Relaxed structures from a DFT study of La on Si's site in Si3N4 (P31c)

They can include metastable forms and reference structures, such as a clean host or a free molecule. Learned potentials proposed many of the starting structures, and made any amorphous part.

A periodic cell (LaN96Si71, charge +3), relaxed in r2SCAN:
168
Lattice="0 13.4278 0 11.6288 6.7139 0 -3.8763 6.7139 -11.2395" pbc="T T T"
N 5.389 18.324 -11.184
Si 2.524 23.567 -11.226
Si -1.841 10.294 -11.118
N -2.48 13.293 -11.056
N 5.286 13.424 -11.052
Si 7.465 19.825 -11.143
N -2.704 8.883 -11.037
N 1.266 11.334 -11.02
N 1.283 15.581 -11.01
La 4.395 15.835 -11.042
N -2.628 18.018 -11.014
N 1.438 20.083 -11.024
N 5.087 22.283 -11.011
N 2.713 9.335 -9.698
N -1.648 11.098 -9.667
N 2.867 13.151 -9.708
N -1.145 16.042 -9.724
N 2.293 17.8 -9.733
N -1.028 19.848 -9.718
N 6.064 24.56 -9.717
Si 1.324 12.321 -9.585
Si -1.627 12.852 -9.585
Si 6.133 12.866 -9.594
N -0.001 13.438 -9.612
N 7.75 13.452 -9.621
Si 0.326 15.139 -9.591
Si 7.95 15.188 -9.592
N 6.465 15.967 -9.62
Si -2.567 19.045 -9.609
Si 2.268 19.565 -9.591
N 6.736 19.944 -9.616
N 3.89 20.158 -9.59
Si 4.193 21.87 -9.579
Si 5.246 19.119 -9.487
N 0 8.952 -8.759
N 7.768 22.415 -8.739
N 3.889 15.662 -8.636
Si -0.22 7.257 -8.437
Si 1.571 9.613 -8.422
Si -1.35 9.953 -8.359
Si 3.662 13.932 -8.359
Si -2.285 16.349 -8.441
Si 2.51 16.707 -8.367
Si 6.403 23.44 -8.428
Si 5.525 16.322 -8.298
Si 7.564 20.76 -8.348
N -2.655 8.84 -8.226
N 1.208 11.302 -8.214
N 5.298 13.426 -8.19
N -2.443 13.453 -8.213
N 1.245 15.546 -8.202
N -2.658 18.028 -8.229
N 5.082 18.014 -8.204
N 1.427 20.15 -8.219
N 5.132 22.27 -8.203
N -1.029 7.034 -6.909
N 2.178 9.03 -6.899
N -1.151 10.809 -6.882
N 6.591 10.823 -6.9
N 2.834 13.713 -6.87
N -1.67 15.747 -6.925
N 2.713 17.548 -6.879
N 6.732 20.472 -6.863
Si 2.245 7.3 -6.788
Si 0.322 11.73 -6.776
Si 8.066 11.735 -6.813
N 0.005 13.429 -6.786
N 7.748 13.43 -6.791
Si -1.616 14.017 -6.785
Si 6.122 13.993 -6.759
Si 1.315 14.548 -6.77
Si 9.057 14.551 -6.805
N 6.047 15.729 -6.785
Si 4.184 18.461 -6.761
N 3.881 20.158 -6.782
Si 5.196 21.285 -6.769
N 0.01 17.916 -5.953
N 3.874 11.184 -5.926
N 7.752 17.903 -5.917
Si -1.339 16.88 -5.66
Si -0.22 6.172 -5.639
Si 2.523 10.153 -5.617
Si 5.449 10.549 -5.623
Si 3.648 12.861 -5.594
Si 6.405 16.878 -5.563
Si 9.323 17.237 -5.621
Si 1.565 17.259 -5.607
Si 7.535 19.59 -5.609
N 1.423 6.697 -5.406
N 5.092 8.862 -5.388
N 1.252 11.317 -5.396
N 9.01 11.32 -5.447
N 5.289 13.391 -5.387
N 1.222 15.57 -5.4
N 8.952 15.555 -5.412
N 5.118 18.035 -5.392
N 9.178 20.12 -5.414
N -1.031 6.41 -4.099
N 2.716 9.325 -4.089
N 6.07 11.115 -4.083
N 2.847 13.12 -4.069
N -1.152 16.049 -4.146
N 2.192 17.833 -4.08
N 9.979 17.804 -4.121
N 6.712 19.839 -4.088
Si 2.247 6.139 -3.99
N 3.874 6.72 -3.965
Si 4.186 8.421 -3.98
Si 1.318 12.301 -3.969
Si 9.067 12.31 -4.044
Si 6.121 12.85 -3.977
N -0.002 13.424 -3.975
N 7.752 13.43 -3.977
Si 0.306 15.126 -3.994
Si 8.065 15.132 -3.99
N 6.604 16.058 -4.049
Si 5.189 19.032 -3.984
Si 10.007 19.527 -4.015
N 7.757 8.919 -3.107
N 0.008 8.953 -3.134
N 3.891 15.667 -3.126
Si -0.21 7.276 -2.855
Si 9.365 9.564 -2.857
Si 6.413 9.962 -2.856
Si 7.551 7.219 -2.828
Si 1.581 9.598 -2.818
Si 3.655 13.98 -2.808
Si 5.455 16.326 -2.801
Si 2.529 16.676 -2.848
Si 10.29 16.711 -2.829
N 8.915 11.266 -2.69
N 1.411 6.712 -2.598
N 5.116 8.841 -2.584
N 1.228 11.277 -2.589
N 5.299 13.439 -2.581
N 1.244 15.544 -2.608
N 8.993 15.573 -2.611
N 5.111 18.021 -2.592
N 9.14 20.005 -2.621
N 9.937 8.88 -1.416
Si 8.039 11.815 -1.359
N 2.772 4.077 -1.283
Si 10.043 7.206 -1.289
N 2.176 9.005 -1.269
N 6.647 10.78 -1.255
N 2.852 13.774 -1.264
N 10.613 13.846 -1.279
N 6.037 15.744 -1.257
N 10.482 17.509 -1.282
Si 4.249 5.043 -1.184
N 3.875 6.722 -1.158
N 6.76 7.064 -1.24
Si 2.235 7.273 -1.191
Si 5.183 7.85 -1.177
Si 0.336 11.693 -1.168
N 0.029 13.383 -1.178
N 7.753 13.47 -1.186
Si 6.095 14.022 -1.164
Si 1.289 14.547 -1.198
Si 9.04 14.628 -1.191
N 10.433 11.663 -0.512
N 3.858 11.199 -0.325
N 7.76 17.865 -0.325
Si 7.527 6.084 -0.003
Si 2.508 10.148 -0.004
Si 5.407 10.585 -0.001
Si 3.644 12.894 0
Si 9.35 17.247 -0.001

A periodic cell (LaN96Si71, atomic moments summing to 0.7 μB), relaxed in r2SCAN:
168
Lattice="0 13.4278 0 11.6288 6.7139 0 -3.8763 6.7139 -11.2395" pbc="T T T"
Si 2.514 23.57 -11.224
N 5.293 13.398 -11.055
N 5.086 18.172 -11.058
N -2.712 8.855 -11.012
N 1.272 11.343 -11.017
N -2.473 13.436 -11.017
N 1.265 15.576 -11.013
La 4.432 15.898 -11.03
N -2.629 18.003 -11.016
N 1.433 20.087 -11.024
N 5.087 22.276 -11.008
N 2.715 9.338 -9.696
N -1.698 11.114 -9.714
N 2.865 13.142 -9.702
N -1.143 16.051 -9.717
N 2.219 17.803 -9.701
N -1.026 19.824 -9.709
N 6.733 19.832 -9.694
N 6.06 24.544 -9.714
Si 1.314 12.317 -9.587
Si -1.643 12.847 -9.607
Si 6.13 12.853 -9.594
N 0 13.437 -9.597
N 7.75 13.417 -9.612
Si 0.321 15.133 -9.59
Si 7.963 15.161 -9.605
N 6.466 15.902 -9.563
Si -2.566 19.024 -9.607
Si 5.204 19.01 -9.612
Si 2.267 19.568 -9.588
N 3.877 20.159 -9.553
Si 4.189 21.845 -9.583
N -0.002 8.95 -8.751
N 7.751 22.381 -8.75
N 3.875 15.658 -8.611
Si -0.227 7.263 -8.435
Si 1.563 9.605 -8.427
Si -1.371 9.974 -8.449
Si 3.656 13.933 -8.358
Si -2.305 16.318 -8.445
Si 2.498 16.711 -8.361
Si 7.534 20.692 -8.432
Si 6.403 23.419 -8.431
Si 5.518 16.328 -8.278
N -2.647 8.825 -8.23
N 1.214 11.298 -8.21
N 5.288 13.405 -8.183
N -2.452 13.453 -8.217
N 1.238 15.537 -8.193
N -2.669 18.003 -8.225
N 5.081 18.011 -8.185
N 1.417 20.153 -8.211
N 5.122 22.268 -8.203
N -1.034 7.023 -6.905
N 2.177 9.027 -6.897
N -1.167 10.799 -6.915
N 6.593 10.808 -6.898
N 2.825 13.702 -6.864
N -1.683 15.742 -6.919
N 2.708 17.547 -6.867
N 6.725 20.451 -6.898
Si 2.241 7.293 -6.785
Si 0.303 11.718 -6.788
Si 8.066 11.726 -6.804
N -0.01 13.422 -6.781
N 7.746 13.422 -6.793
Si -1.637 14.008 -6.796
Si 6.118 13.985 -6.759
Si 1.303 14.54 -6.765
Si 9.056 14.552 -6.81
N 6.03 15.718 -6.76
Si 4.193 18.459 -6.768
N 3.874 20.155 -6.764
Si 5.196 21.27 -6.785
N 0.002 17.913 -5.952
N 3.874 11.177 -5.923
N 7.741 17.895 -5.909
Si -1.348 16.877 -5.651
Si -0.226 6.171 -5.627
Si 2.518 10.149 -5.62
Si 5.453 10.537 -5.617
Si 3.646 12.855 -5.59
Si 9.321 17.229 -5.64
Si 1.56 17.258 -5.596
Si 7.521 19.587 -5.625
Si 6.394 16.87 -5.547
N 1.419 6.694 -5.4
N 5.097 8.85 -5.394
N 1.242 11.312 -5.403
N 9.001 11.316 -5.427
N 5.289 13.377 -5.385
N 1.209 15.565 -5.396
N 8.942 15.55 -5.411
N 5.113 18.033 -5.377
N 9.165 20.116 -5.417
N -1.033 6.409 -4.095
N 2.723 9.326 -4.094
N 6.07 11.106 -4.079
N 2.836 13.115 -4.071
N -1.156 16.053 -4.139
N 2.175 17.832 -4.071
N 9.983 17.794 -4.134
N 6.703 19.848 -4.096
Si 2.237 6.14 -3.972
N 3.868 6.721 -3.96
Si 4.194 8.416 -3.978
Si 1.305 12.298 -3.972
Si 9.067 12.299 -4.001
Si 6.12 12.843 -3.964
N -0.016 13.42 -3.978
N 7.748 13.424 -3.986
Si 0.3 15.127 -3.976
Si 8.065 15.126 -3.974
N 6.601 16.058 -4.03
Si 5.179 19.029 -3.966
Si 9.994 19.519 -4.019
N 0.006 8.94 -3.134
N 7.769 8.933 -3.1
N 3.875 15.67 -3.135
Si 7.55 7.232 -2.83
Si -0.231 7.257 -2.809
Si 1.576 9.584 -2.823
Si 9.38 9.592 -2.826
Si 6.426 9.98 -2.819
Si 3.638 13.988 -2.803
Si 5.435 16.328 -2.788
Si 2.518 16.694 -2.803
Si 10.291 16.695 -2.832
N 1.419 6.746 -2.593
N 5.128 8.833 -2.586
N 1.218 11.267 -2.599
N 8.947 11.287 -2.625
N 5.281 13.443 -2.587
N 1.249 15.525 -2.602
N 8.999 15.566 -2.603
N 5.092 18.021 -2.577
N 9.128 19.988 -2.624
N 9.966 8.851 -1.433
N 2.745 4.057 -1.262
N 6.756 7.053 -1.251
Si 10.046 7.191 -1.291
N 2.203 9.026 -1.286
N 6.635 10.802 -1.26
N 2.843 13.754 -1.264
N 10.581 13.771 -1.281
N 10.48 17.503 -1.286
Si 4.186 5.005 -1.157
N 3.874 6.714 -1.154
Si 2.234 7.291 -1.166
Si 5.182 7.836 -1.175
Si 0.335 11.687 -1.171
Si 8.119 11.84 -1.204
N 0.033 13.368 -1.182
N 7.727 13.505 -1.221
Si 6.098 14.023 -1.171
Si 1.288 14.561 -1.155
Si 9.063 14.589 -1.178
N 6.014 15.749 -1.249
N 0.154 4.618 -0.544
N 3.861 11.198 -0.326
N 7.758 17.866 -0.321
Si 1.553 3.803 -0.005
Si 7.525 6.091 -0.005
Si 2.518 10.147 -0.006
Si 5.418 10.582 -0.008
Si 3.646 12.892 0
Si 11.357 12.883 -0.005
Si 9.344 17.232 -0.002

A periodic cell (LaN96Si71, charge +2, atomic moments summing to 0.7 μB), relaxed in r2SCAN:
168
Lattice="0 13.4278 0 11.6288 6.7139 0 -3.8763 6.7139 -11.2395" pbc="T T T"
Si 7.418 19.734 -11.19
Si 2.523 23.562 -11.226
Si -1.911 10.319 -11.136
N -2.503 13.271 -11.069
N 5.289 13.405 -11.055
La 4.419 15.855 -11.056
N 5.384 18.252 -11.147
N -2.706 8.869 -11.037
N 1.262 11.33 -11.022
N 1.283 15.58 -11.01
N -2.623 18.012 -11.017
N 1.437 20.081 -11.025
N 5.081 22.282 -11.012
N 2.712 9.328 -9.698
N -1.661 11.096 -9.676
N 2.864 13.148 -9.709
N -1.143 16.042 -9.726
N 2.281 17.798 -9.725
N -1.024 19.842 -9.718
N 6.064 24.552 -9.718
Si 1.319 12.317 -9.589
Si -1.644 12.852 -9.605
Si 6.135 12.857 -9.596
N -0.007 13.433 -9.616
N 7.754 13.44 -9.622
Si 0.325 15.134 -9.595
Si 7.954 15.175 -9.591
N 6.465 15.929 -9.595
Si -2.562 19.036 -9.611
Si 2.27 19.562 -9.592
N 6.716 19.955 -9.639
N 3.888 20.145 -9.59
Si 4.195 21.853 -9.585
Si 5.246 19.08 -9.547
N -0.001 8.95 -8.759
N 7.768 22.415 -8.738
N 3.883 15.657 -8.626
Si -0.218 7.256 -8.437
Si 1.571 9.606 -8.425
Si -1.353 9.952 -8.373
Si 3.66 13.928 -8.358
Si -2.287 16.344 -8.444
Si 2.508 16.707 -8.366
Si 7.547 20.751 -8.377
Si 6.402 23.434 -8.428
Si 5.521 16.323 -8.292
N -2.651 8.833 -8.226
N 1.206 11.296 -8.216
N 5.296 13.415 -8.19
N -2.451 13.456 -8.226
N 1.245 15.539 -8.203
N -2.653 18.026 -8.226
N 5.086 18.013 -8.207
N 1.427 20.15 -8.219
N 5.126 22.272 -8.204
N -1.029 7.031 -6.91
N 2.18 9.03 -6.898
N -1.157 10.804 -6.889
N 6.594 10.819 -6.898
N 2.831 13.706 -6.867
N -1.67 15.747 -6.927
N 2.715 17.547 -6.876
N 6.734 20.47 -6.871
Si 2.248 7.297 -6.791
Si 0.318 11.724 -6.779
Si 8.07 11.73 -6.808
N 0.001 13.424 -6.789
N 7.748 13.425 -6.795
Si -1.621 14.016 -6.798
Si 6.122 13.99 -6.761
Si 1.311 14.544 -6.771
Si 9.057 14.548 -6.804
N 6.04 15.726 -6.777
Si 4.19 18.463 -6.774
N 3.883 20.159 -6.78
Si 5.199 21.283 -6.776
N 0.008 17.917 -5.951
N 3.879 11.181 -5.92
N 7.747 17.904 -5.914
Si -1.341 16.878 -5.656
Si -0.221 6.174 -5.634
Si 2.528 10.149 -5.616
Si 5.457 10.545 -5.615
Si 3.651 12.858 -5.59
Si 6.403 16.876 -5.558
Si 9.319 17.237 -5.623
Si 1.564 17.26 -5.608
Si 7.535 19.594 -5.614
N 1.425 6.696 -5.41
N 5.099 8.858 -5.39
N 1.254 11.312 -5.402
N 9.009 11.318 -5.437
N 5.292 13.387 -5.387
N 1.223 15.568 -5.402
N 8.948 15.556 -5.416
N 5.117 18.037 -5.393
N 9.179 20.121 -5.424
N -1.029 6.419 -4.103
N 2.726 9.326 -4.086
N 6.08 11.115 -4.077
N 2.843 13.118 -4.069
N -1.149 16.047 -4.145
N 2.189 17.835 -4.079
N 9.982 17.802 -4.127
N 6.708 19.844 -4.092
Si 2.245 6.145 -3.989
N 3.874 6.725 -3.962
Si 4.199 8.425 -3.976
Si 1.314 12.297 -3.972
Si 9.074 12.31 -4.027
Si 6.125 12.849 -3.972
N -0.006 13.421 -3.979
N 7.753 13.429 -3.981
Si 0.305 15.123 -3.995
Si 8.066 15.131 -3.987
N 6.601 16.057 -4.044
Si 5.186 19.034 -3.983
Si 10.002 19.523 -4.023
N 0.013 8.957 -3.16
N 7.771 8.928 -3.107
N 3.883 15.666 -3.122
Si 7.554 7.227 -2.832
Si -0.222 7.284 -2.838
Si 1.579 9.59 -2.821
Si 9.382 9.573 -2.839
Si 6.439 9.98 -2.832
Si 3.654 13.977 -2.807
Si 5.449 16.323 -2.796
Si 2.521 16.677 -2.846
Si 10.293 16.703 -2.836
N 8.965 11.279 -2.659
N 1.409 6.72 -2.603
N 5.132 8.851 -2.58
N 1.231 11.272 -2.593
N 5.295 13.439 -2.583
N 1.244 15.535 -2.61
N 8.99 15.581 -2.614
N 5.101 18.019 -2.592
N 9.13 19.981 -2.629
N 9.945 8.843 -1.428
N 2.756 4.079 -1.285
N 6.755 7.057 -1.25
Si 10.039 7.182 -1.298
N 2.175 9.002 -1.27
Si 8.14 11.836 -1.279
N 2.848 13.766 -1.266
N 10.609 13.862 -1.289
N 6.026 15.742 -1.255
N 10.482 17.501 -1.285
Si 4.238 5.043 -1.181
N 3.869 6.724 -1.158
Si 2.218 7.266 -1.182
Si 5.182 7.851 -1.177
N 6.688 10.8 -1.241
Si 0.338 11.681 -1.171
N 0.03 13.367 -1.183
N 7.749 13.485 -1.198
Si 6.104 14.014 -1.169
Si 1.283 14.539 -1.197
Si 9.056 14.62 -1.192
N 10.622 11.431 -0.353
N 3.871 11.193 -0.331
N 7.756 17.864 -0.326
Si 7.524 6.084 -0.008
Si 2.517 10.146 -0.01
Si 5.43 10.586 -0.009
Si 3.648 12.888 -0.004
Si 9.345 17.239 -0.003

A periodic cell (LaN96Si71, charge -2, atomic moments summing to 0.5 μB), relaxed in r2SCAN:
168
Lattice="0 13.4278 0 11.6288 6.7139 0 -3.8763 6.7139 -11.2395" pbc="T T T"
Si 3.655 12.811 -11.23
La 4.429 15.832 -11.177
Si 2.51 23.568 -11.226
N 5.321 13.347 -11.08
N -2.676 8.84 -11.009
N 1.257 11.325 -11.014
N -2.463 13.523 -10.976
N 1.255 15.572 -11.016
N -2.63 17.987 -11.012
N 4.969 18.152 -10.976
N 1.431 20.101 -11.023
N 5.077 22.273 -11.012
N 2.711 9.341 -9.694
N -1.698 11.126 -9.738
N 2.858 13.109 -9.691
N -1.134 16.058 -9.709
N 2.159 17.821 -9.682
N -1.023 19.821 -9.709
N 6.731 19.84 -9.709
N 6.064 24.54 -9.713
Si 1.31 12.303 -9.587
Si -1.647 12.853 -9.62
Si 6.136 12.857 -9.606
N 0.006 13.433 -9.589
N 7.759 13.413 -9.616
Si 0.325 15.129 -9.59
Si 7.964 15.167 -9.632
N 6.458 15.857 -9.567
Si -2.565 19.02 -9.613
Si 5.205 19.017 -9.601
Si 2.261 19.572 -9.588
Si 4.185 21.847 -9.583
N 3.867 20.172 -9.526
N -0.01 8.954 -8.756
N 7.756 22.382 -8.743
N 3.859 15.687 -8.628
Si -1.384 9.989 -8.481
Si 7.535 20.683 -8.454
Si -0.233 7.27 -8.437
Si 1.555 9.602 -8.43
Si 3.656 13.962 -8.394
Si -2.302 16.317 -8.444
Si 2.493 16.725 -8.369
Si 6.406 23.417 -8.435
Si 5.499 16.334 -8.324
N -2.65 8.831 -8.24
N 1.205 11.29 -8.205
N 5.281 13.41 -8.197
N -2.45 13.45 -8.211
N 1.236 15.54 -8.191
N -2.666 18.004 -8.226
N 5.094 18.023 -8.165
N 1.412 20.167 -8.209
N 5.12 22.276 -8.202
N -1.039 7.03 -6.906
N 2.175 9.029 -6.898
N -1.174 10.798 -6.924
N 6.594 10.811 -6.902
N 2.833 13.716 -6.878
N -1.686 15.745 -6.914
N 2.701 17.555 -6.861
N 6.729 20.454 -6.903
Si 2.242 7.294 -6.786
Si 0.295 11.715 -6.791
Si 8.066 11.734 -6.808
N -0.008 13.421 -6.779
N 7.741 13.43 -6.805
Si -1.636 14.009 -6.798
Si 6.111 13.999 -6.779
Si 1.306 14.544 -6.767
Si 9.05 14.562 -6.824
N 6.013 15.729 -6.779
Si 4.192 18.456 -6.765
N 3.875 20.156 -6.754
Si 5.199 21.268 -6.791
N 0.001 17.92 -5.955
N 3.874 11.18 -5.929
N 7.739 17.899 -5.911
Si -0.224 6.178 -5.629
Si 2.518 10.152 -5.624
Si 5.453 10.538 -5.622
Si 3.648 12.863 -5.605
Si -1.35 16.883 -5.646
Si 6.387 16.872 -5.561
Si 9.318 17.23 -5.648
Si 1.556 17.257 -5.595
Si 7.52 19.593 -5.624
N 1.422 6.698 -5.399
N 5.099 8.85 -5.401
N 1.24 11.312 -5.406
N 9.003 11.332 -5.433
N 5.293 13.378 -5.396
N 1.203 15.565 -5.396
N 8.939 15.552 -5.418
N 5.109 18.035 -5.37
N 9.167 20.113 -5.418
N -1.162 2.642 -4.138
N -1.024 6.423 -4.101
N 2.728 9.325 -4.101
N 6.072 11.103 -4.088
N 2.839 13.113 -4.081
N 2.173 17.83 -4.07
N 9.983 17.785 -4.138
N 6.708 19.857 -4.093
Si 2.238 6.138 -3.965
N 3.87 6.717 -3.962
Si 4.2 8.412 -3.981
Si 1.304 12.301 -3.973
Si 9.075 12.313 -4
Si 6.123 12.842 -3.97
N -0.019 13.421 -3.98
N 7.747 13.429 -4
Si 0.286 15.136 -3.965
Si 8.065 15.127 -3.978
N 6.601 16.06 -4.039
Si 5.188 19.029 -3.958
Si 9.991 19.513 -4.016
N 0.013 8.936 -3.14
N 3.881 15.67 -3.148
N 7.786 8.939 -3.033
Si 7.559 7.231 -2.806
Si -0.226 7.251 -2.794
Si 1.583 9.577 -2.825
Si 9.411 9.622 -2.764
Si 6.425 9.985 -2.807
Si 3.639 13.99 -2.807
Si 5.437 16.328 -2.79
Si 2.52 16.692 -2.794
Si 10.292 16.682 -2.833
N 1.431 6.755 -2.588
N 5.133 8.822 -2.593
N 1.222 11.26 -2.607
N 8.964 11.314 -2.63
N 5.284 13.447 -2.595
N 1.27 15.505 -2.613
N 9.001 15.552 -2.604
N 5.095 18.019 -2.573
N 9.123 19.957 -2.622
N 10.122 8.821 -1.494
N 2.748 4.041 -1.265
Si 10.063 7.182 -1.302
N 2.217 9.03 -1.293
N 6.582 10.832 -1.28
N 2.85 13.75 -1.271
N 10.598 13.777 -1.273
N 6.022 15.741 -1.257
N 10.484 17.484 -1.287
Si 4.168 4.992 -1.153
N 3.872 6.706 -1.154
N 6.734 7.017 -1.248
Si 5.177 7.825 -1.173
Si 0.341 11.67 -1.172
Si 8.127 11.773 -1.175
N 0.053 13.34 -1.185
N 7.738 13.475 -1.221
Si 6.117 14.008 -1.175
Si 9.072 14.56 -1.171
Si 2.231 7.292 -1.142
Si 1.286 14.56 -1.149
N 0.075 4.575 -0.512
N 3.858 11.199 -0.323
N 7.751 17.862 -0.317
Si 1.45 3.841 -0.048
Si 2.527 10.144 -0.005
Si 5.422 10.581 -0.007
Si 11.41 12.811 -0.031
Si 3.651 12.893 -0.004
Si 9.338 17.232 -0.003

A periodic cell (LaN96Si71, charge -3), relaxed in r2SCAN:
168
Lattice="0 13.4278 0 11.6288 6.7139 0 -3.8763 6.7139 -11.2395" pbc="T T T"
Si 3.664 12.867 -11.172
Si 2.515 23.579 -11.222
N 5.372 13.285 -11.09
N -2.663 8.835 -11.012
N 1.231 11.299 -11.004
N -2.467 13.525 -10.975
N 1.252 15.561 -11.017
N -2.623 17.979 -11.017
N 4.962 18.131 -10.96
N 1.434 20.108 -11.027
N 5.066 22.284 -11.018
N 2.707 9.341 -9.689
N -1.704 11.12 -9.74
N -1.132 16.049 -9.712
N 2.14 17.831 -9.675
N -1.012 19.81 -9.713
N 6.727 19.841 -9.708
N 6.081 24.524 -9.708
Si 1.29 12.275 -9.577
Si -1.65 12.848 -9.622
Si 6.152 12.844 -9.608
N 2.83 13.048 -9.641
N -0.001 13.423 -9.586
N 7.776 13.402 -9.61
Si 0.328 15.118 -9.591
Si 7.967 15.158 -9.64
N 6.464 15.843 -9.581
Si -2.554 19.011 -9.618
Si 5.198 19.011 -9.604
Si 2.26 19.573 -9.59
Si 4.184 21.85 -9.585
N 3.864 20.177 -9.521
N -0.014 8.946 -8.756
N 7.76 22.373 -8.74
N 3.853 15.693 -8.645
Si -1.385 9.986 -8.482
Si 7.535 20.675 -8.451
Si -0.233 7.263 -8.441
Si 1.55 9.592 -8.426
Si 3.657 13.972 -8.426
Si -2.299 16.311 -8.448
Si 5.488 16.334 -8.359
Si 2.496 16.726 -8.379
Si 6.412 23.408 -8.434
N -2.649 8.826 -8.244
N 1.18 11.268 -8.193
N -2.45 13.443 -8.211
N 5.283 13.408 -8.209
N 1.234 15.541 -8.193
N -2.662 17.998 -8.228
N 5.095 18.025 -8.163
N 1.413 20.171 -8.207
N 5.122 22.271 -8.201
N -1.04 7.025 -6.91
N 2.177 9.025 -6.894
N -1.181 10.793 -6.923
N 6.599 10.805 -6.901
N 2.843 13.725 -6.882
N -1.683 15.742 -6.92
N 2.701 17.554 -6.864
N 6.732 20.454 -6.897
Si 2.246 7.291 -6.786
Si 0.288 11.709 -6.783
Si 8.067 11.736 -6.814
N -0.004 13.417 -6.782
N 7.737 13.43 -6.811
Si -1.633 14.005 -6.799
Si 6.105 14.003 -6.793
Si 1.314 14.542 -6.77
Si 9.048 14.559 -6.83
N 6.004 15.733 -6.795
Si 4.194 18.45 -6.765
N 3.877 20.153 -6.753
Si 5.201 21.264 -6.79
N 0.003 17.922 -5.963
N 3.876 11.179 -5.932
N 7.737 17.899 -5.909
Si -1.35 16.884 -5.652
Si -0.221 6.178 -5.633
Si 2.522 10.152 -5.623
Si 5.455 10.536 -5.623
Si 3.652 12.868 -5.615
Si 6.383 16.868 -5.572
Si 9.314 17.227 -5.648
Si 1.557 17.253 -5.6
Si 7.523 19.594 -5.613
N 1.426 6.697 -5.399
N 5.099 8.848 -5.401
N 1.241 11.307 -5.403
N 9.007 11.34 -5.442
N 5.298 13.375 -5.403
N 8.937 15.549 -5.424
N 1.198 15.564 -5.398
N 5.111 18.036 -5.367
N 9.173 20.105 -5.421
N -1.166 2.651 -4.152
N -1.02 6.428 -4.109
N 2.733 9.325 -4.099
N 6.075 11.098 -4.09
N 2.848 13.11 -4.084
N 2.175 17.828 -4.075
N 9.99 17.776 -4.144
N 6.718 19.861 -4.082
Si 2.243 6.134 -3.966
N 3.875 6.715 -3.96
Si 4.205 8.411 -3.977
Si 1.309 12.304 -3.972
Si 9.078 12.321 -4.007
Si 6.127 12.839 -3.975
N -0.015 13.418 -3.986
N 7.747 13.432 -4.008
Si 0.273 15.139 -3.96
Si 8.066 15.127 -3.982
N 6.605 16.062 -4.046
Si 5.2 19.032 -3.954
Si 9.997 19.507 -4.016
N 0.017 8.934 -3.144
N 3.894 15.669 -3.15
N 7.805 8.941 -2.998
Si 7.581 7.231 -2.768
Si -0.224 7.251 -2.796
Si 1.585 9.577 -2.824
Si 6.435 9.981 -2.803
Si 3.645 13.99 -2.808
Si 5.449 16.327 -2.788
Si 2.528 16.686 -2.802
Si 10.295 16.679 -2.833
Si 9.438 9.645 -2.736
N 1.432 6.752 -2.592
N 5.137 8.818 -2.59
N 1.226 11.259 -2.608
N 8.982 11.333 -2.637
N 5.293 13.447 -2.598
N 1.292 15.493 -2.629
N 9.004 15.547 -2.61
N 5.101 18.017 -2.571
N 9.137 19.941 -2.626
N 10.255 8.829 -1.554
N 2.747 4.036 -1.274
Si 10.055 7.205 -1.304
N 2.221 9.026 -1.295
N 6.58 10.833 -1.285
N 2.855 13.747 -1.274
N 10.602 13.781 -1.273
N 6.041 15.742 -1.257
N 10.487 17.474 -1.288
Si 4.168 4.983 -1.151
N 3.865 6.697 -1.156
N 6.721 6.998 -1.239
Si 5.179 7.81 -1.171
Si 0.338 11.671 -1.172
Si 8.144 11.739 -1.168
N 0.059 13.335 -1.186
N 7.748 13.461 -1.22
Si 6.133 14.004 -1.177
Si 1.279 14.556 -1.158
Si 9.07 14.557 -1.17
Si 2.23 7.288 -1.143
N 0.079 4.578 -0.516
N 3.869 11.192 -0.326
N 7.741 17.893 -0.291
Si 1.449 3.835 -0.055
La 8.292 9.031 -0.024
Si 2.537 10.141 -0.008
Si 5.439 10.57 -0.004
Si 11.405 12.809 -0.03
Si 3.66 12.886 -0.012
Si 9.326 17.255 -0.004
